Crystal record: LaSm3Cr4O12 (Pm)

The starting structure is Materials Project mp-1222968.

VASP relaxed the atoms and the lattice in PBE+U, with PBE PAW potentials (O, Cr_pv, La, Sm_3), a 520 eV cutoff, Gaussian smearing of 0.05 eV, U = 3.7 eV on Cr d and 4×3×4 k-points along the computed cell's own vectors. r2SCAN was run once at that geometry, with no U, from the same starting spins. Its potential for Cr has the 3p shell in the core. The spins are collinear and spin–orbit coupling is left out, so no moment has an orbital part. An atom's moment is the part within a sphere round it, so the atoms' moments needn't add up to the cell's. In a test, such moments on V to Ni lay typically 0.2 to 0.4 μB from measured ordered moments. In a test, a search of spin orders like the one below ended with antiparallel spins for three in four known antiferromagnets, and with parallel ones for seven in eight ferromagnets.

Computing times, on virtual CPUs of a shared server
Method | k-points | Work | Runs | Total CPU time
PBE+U (VASP) | 4×3×4 | 1 cell of 20 atoms, relaxed | 6 | 2.7 h
r2SCAN (VASP) | 4×3×4 | 1 cell of 20 atoms, fixed geometry | 1 | 69 min
A total includes any relaxation, mostly from another method's geometry, and further runs for band edges, spin states, other properties or references, whose cells and meshes can differ.

The 4f electrons of Sm are frozen in the core, as in Sm³⁺, so no computed moment includes theirs. By Hund's rules the free ion has 0.71 μB, from spin and orbit together, and a crystal's field can lower that. The PBE+U formation energy is against the pure elements, each relaxed by the same method but with no U on Cr. It includes the fitted corrections of Wang et al. (2021) that the Materials Project uses: −0.687 eV for each O and −1.999 eV for each Cr. In a test on known compounds, such values lay typically 0.05 eV per atom from measured enthalpies, and over 0.18 in one case of ten. It doesn't show whether the crystal is stable against other compounds.

The crystal is monoclinic (Pm). Its 20-atom cell in fractional coordinates:
a, b, c = 5.446, 7.782, 5.62 Å; α, β, γ = 90°, 90.05°, 90°
O 0.198 0.297 0.2005
O 0.2934 0.7054 0.709
O 0.7948 0.8019 0.7935
O 0.703 0.1976 0.2953
O 0.7948 0.1981 0.7935
O 0.703 0.8024 0.2953
O 0.198 0.703 0.2005
O 0.2934 0.2946 0.709
O 0.5961 0.5 0.02
O 0.9193 0.5 0.5299
O 0.4036 0 0.9716
O 0.0976 0 0.4687
Cr 0.0007 0.2478 0.4996
Cr 0.4991 0.7517 0.001
Cr 0.0007 0.7522 0.4996
Cr 0.4991 0.2483 0.001
La 0.4896 0.5 0.453
Sm 0.0149 0.5 0.9444
Sm 0.515 0 0.5587
Sm 0.9861 0 0.056

Spin moments in μB, without the 4f electrons of Sm, in the same order of atoms:
PBE+U: 0.00 0.00 0.00 0.00 0.00 0.00 0.00 0.00 0.00 0.00 0.00 0.00 2.88 2.88 −2.88 −2.88 0.00 0.00 0.00 0.00
r2SCAN: 0.00 0.00 0.00 0.00 0.00 0.00 0.00 0.00 0.00 0.00 0.00 0.00 2.79 2.79 −2.79 −2.79 0.00 0.00 0.00 0.00

Net spin moment of the 20-atom cell, without the 4f electrons of Sm: PBE+U gives 0.00 μB, r2SCAN gives 0.00 μB
Formation energy: PBE+U gives −3.178 eV/atom
Volume: PBE+U gives 11.91 Å³ per atom

In PBE+U the state given has antiparallel spins that cancel, and a gap at the computed k-points. Its spins started with sizes of 4 μB on Cr. The crystal was first relaxed from a start with parallel spins, and two other patterns of signs were then tried at that geometry. The lower lay 22 meV per atom of Cr below the first state, so it was relaxed in its turn and is the one given. The first had parallel spins, with a net moment of 12.00 μB for this cell. An order that wasn't tried may lie lower. The relaxation kept the symmetry of the atoms and their starting spins. Any distortions of under 0.02 Å were then averaged out.